Computed properties of WMo2N3 (P-6m2)

The starting structure is that of MoN (P-6m2), with 1/3 of the Mo replaced by W in one ordered arrangement.

Structure relaxed by PBEsol in the program Quantum ESPRESSO. Relaxed separately: the machine-learned potential PET-MAD-S 1.6.

Computing times, on virtual CPUs of a shared server
Method | k-points | One run
PBEsol (Quantum ESPRESSO) | 16×16×5 | 57 s on 4 CPUs
PET-MAD-S 1.6 | n/a | under 1 s on 1 CPU
One run is the wall time to compute the 6-atom cell from scratch, at fixed geometry with those k-points, plus any analysis of its bands, orbitals and charges, which differs between methods.

The density of states is a broadened average over interpolated bands, and can be 20% or more from the value at the Fermi level itself.

The crystal is hexagonal (P-6m2). Its primitive cell in fractional coordinates:
a, b, c = 2.845, 2.845, 8.527 Å; α, β, γ = 90°, 90°, 120°
N 0.6667 0.3333 0.8379
N 0.6667 0.3333 0.1621
N 0.6667 0.3333 0.5
Mo 0 0 0.665
Mo 0 0 0.335
W 0 0 0

Property | PBEsol | PET-MAD-S 1.6
Formation energy (eV/atom) | −0.473 | −0.371
Volume per atom (Å³) | 9.96 | 10.12
Bulk modulus (GPa) | n/a | 296
Density of states at E_F (states/eV per atom) | 0.53 | n/a

It has no band gap in PBEsol, and the states at the Fermi level are mainly Mo d.

At 0 K, PET-MAD-S 1.6 finds no imaginary vibration in a supercell of 24 atoms.